Computed properties of Mg8Ru4Al3In (Imm2)

This crystal was derived from Mg2RuGa (P63/mmc) by replacing Ga by In, then replacing 75% of the In by Al in an ordered pattern.

r2SCAN: meta-GGA DFT (VASP), gave the structure
PBEsol: plane-wave DFT (VASP), relaxed for itself
PET-OMat-S: machine-learned potential, relaxed for itself

Computing times, on virtual CPUs of a shared Intel Xeon server
Method | k-points | One run
r2SCAN (VASP) | 7×7×7 | 3.5 min on 8 CPUs
PBEsol (VASP) | 7×7×7 | 3 min on 4 CPUs
PET-OMat-S | n/a | under 1 s on 1 CPU
One run is the wall time to compute the 16-atom cell from scratch, at fixed geometry with those k-points, plus any analysis of its bands, orbitals and charges, which differs between methods.

The density of states is a broadened average over interpolated bands, and can be 20% or more from the value at the Fermi level itself. The k-mesh alone can make changes of about 3% in the density of states, so its trend here is hardly resolved.

The crystal is orthorhombic (Imm2). Its primitive cell in fractional coordinates:
a, b, c = 4.386, 7.658, 9.613 Å; α, β, γ = 113.47°, 76.81°, 90°
Mg 0.2916 0.0429 0.4168
Mg 0.7893 0.5444 0.4214
Mg 0.7121 0.9621 0.5759
Mg 0.2119 0.4481 0.5762
Mg 0.5379 0.1362 0.9241
Mg 0.0381 0.6219 0.9238
Mg 0.4607 0.873 0.0786
Mg 0.9584 0.3761 0.0832
In 0.125 0.8767 0.75
Al 0.625 0.3711 0.75
Al 0.3743 0.6265 0.2514
Al 0.8757 0.1251 0.2486
Ru 0.125 0.2221 0.75
Ru 0.625 0.6879 0.75
Ru 0.8745 0.7935 0.2511
Ru 0.3755 0.2924 0.2489

At 0 K, PET-OMat-S finds no imaginary vibration in a supercell of 32 atoms. Its r2SCAN energy of mixing from Mg2RuIn and Mg2RuAl in the P63/mmc structure is +7 meV/atom.

Formation energy (eV/atom): r2SCAN gives −0.186, PBEsol gives −0.133, PET-OMat-S gives −0.155
Volume per atom (Å³): r2SCAN gives 17.93, PBEsol gives 17.80, PET-OMat-S gives 18.30
Bulk modulus (GPa): PET-OMat-S gives 82
Density of states within 0.4 eV of E_F (states/eV per atom): r2SCAN gives 0.51, PBEsol gives 0.53

It has no band gap in r2SCAN, and the states at the Fermi level are mainly Ru d.